Crystal record: ScAuIn (F-43m)

ScAuIn was built from TiAuIn (F-43m) by replacing Ti by Sc.

Structure relaxed by r2SCAN in the program VASP. Relaxed separately: PBEsol (VASP) and the machine-learned potential PET-OMAD-S.

Computing times, on virtual CPUs of a shared Intel Xeon server
Method | k-points | One run
r2SCAN (VASP) | 10×10×10 | 82 s on 1 CPU
PBEsol (VASP) | 10×10×10 | 25 s on 1 CPU
LAK (VASP) | 10×10×10 | 2.5 min on 1 CPU
TASK (VASP) | 10×10×10 | 6.4 min on 1 CPU
HSE06 (VASP) | 10×10×10 | 9.6 min on 16 CPUs
PET-OMAD-S | n/a | under 1 s on 1 CPU
One run is the wall time to compute the 3-atom cell from scratch, at fixed geometry with those k-points, plus any analysis of its bands, orbitals and charges, which differs between methods. HSE06 (VASP) takes its exact exchange from every second k-point along each axis.

The thermal expansion is from quasi-harmonic theory to first order, for the perfect crystal. Against 74 measured crystals, r2SCAN's mean coefficient was typically 10% off, and one time in ten 30% or more. PBEsol's was no worse, at 9% and 21%. The phonons were computed in supercells, with k-meshes of their own and a smearing of 0.3 eV. The learned potential's expansion is only a rough guide: typically 10% off PBEsol's, and at times a third or more. A metal's electrons add a small part, which the learned potential leaves out. The heat capacity is that of harmonic phonons and any free electrons at the static lattice, with the work of expansion. Against 65 measured crystals, the heat capacity in r2SCAN or PBEsol was typically 1.5% off, and one time in ten 5% or more.

The crystal is cubic (F-43m). Its primitive cell in extended XYZ format, in Å:
3
Lattice="0 3.2521 3.2521 3.2521 0 3.2521 3.2521 3.2521 0" pbc="T T T"
Sc 0 0 0
In 3.252 3.252 3.252
Au 4.878 4.878 4.878

At 0 K, r2SCAN finds no imaginary vibration at the zone centre.

Property | Method and value
Formation energy (eV/atom) | r2SCAN gives −0.696, PBEsol gives −0.606
Volume per atom (Å³) | r2SCAN gives 22.93, PBEsol gives 22.38, PET-OMAD-S gives 22.42
Mean linear thermal expansion coefficient at 300 K (10⁻⁶/K) | r2SCAN gives 11.05, PBEsol gives 11.12, PET-OMAD-S gives 13.77
Heat capacity at constant pressure at 300 K (J/(K·mol of atoms)) | r2SCAN gives 25.1, PBEsol gives 25.2, PET-OMAD-S gives 24.7

It has no band gap in r2SCAN. It has none in HSE06 either.